Computed properties of ScV3O6 (R3)

ScV3O6 was modelled from V2O3 (R-3c) by replacing 25% of the V by Sc in an ordered pattern.

How was it computed?
VASP relaxed the cell in r2SCAN, with PBE PAW potentials (O, Sc_sv, V_sv), a 520 eV cutoff, Gaussian smearing of 0.1 eV. A copy was also relaxed with PBEsol (VASP) and the machine-learned potential PET-OMat-S.

Computing times, on virtual CPUs of a shared Intel Xeon server
Method | k-points | One run
r2SCAN (VASP) | 8×8×8 | not given
r2SCAN (GPAW) | 8×8×8 | 18 min on 8 CPUs
PBEsol (VASP) | 8×8×8 | not given
HSE06 (VASP) | 5×5×5 | not given
PET-OMat-S | n/a | under 1 s on 1 CPU
PBEsol+DMFT (w2dynamics) | 8×8×8 | not given
One run is the wall time to compute the 10-atom cell from scratch, at fixed geometry with those k-points, plus any analysis of its bands, orbitals and charges, which differs between methods. DMFT's k-points and times are for primitive cells, which can have fewer atoms, and one run covers its bands and all the iterations of its loop.

r2SCAN often misses the gap of magnetic compounds like this one. Bulk ScV3O6 was computed with parallel spins. At its relaxed geometry under PBEsol, the lower of two antiparallel starts ends within 15 meV per magnetic atom, so the true order is left open.

Where are the atoms?
data_ScV3O6
_symmetry_space_group_name_H-M 'R3'
_symmetry_Int_Tables_number 146
_cell_length_a 5.093
_cell_length_b 5.093
_cell_length_c 13.998
_cell_angle_alpha 90
_cell_angle_beta 90
_cell_angle_gamma 120
loop_
_atom_site_label
_atom_site_fract_x
_atom_site_fract_y
_atom_site_fract_z
O1 0.0062 0.3146 0.2473
O2 0.358 0.314 0.0831
Sc1 0 0 0.3569
V1 0 0 0.6494
V2 0 0 0.1527
V3 0 0 0.8497

What is known of its stability?
At 0 K, PET-OMat-S finds no imaginary vibration in a supercell of 80 atoms. Its r2SCAN energy of mixing from V2O3 and Sc2O3 in the R-3c structure is +22 meV/atom.

What does the calculation predict?
Method | Formation energy (eV/atom) | Spin moment per atom (μB) | Volume per atom (Å³) | Bulk modulus (GPa)
r2SCAN | −2.951 | 0.60 | 10.48 | n/a
PBEsol | −2.637 | 0.60 | 10.22 | n/a
PET-OMat-S | n/a | n/a | 11.02 | 190

It has no band gap in r2SCAN, and the states at the Fermi level are mainly V d. Dynamical mean-field theory (PBEsol+DMFT in w2dynamics; U = 5.8 eV and J = 0.64 eV on V d; a static U of 8 eV on O p) describes the paramagnet at 600 K. Such results depend on U and J, and some true Mott insulators stay metals. The paramagnet is a bad metal, in which d electrons of V scatter too strongly to form quasiparticles, so it has no mass enhancement. It has unscreened d moments of up to 1.9 μB.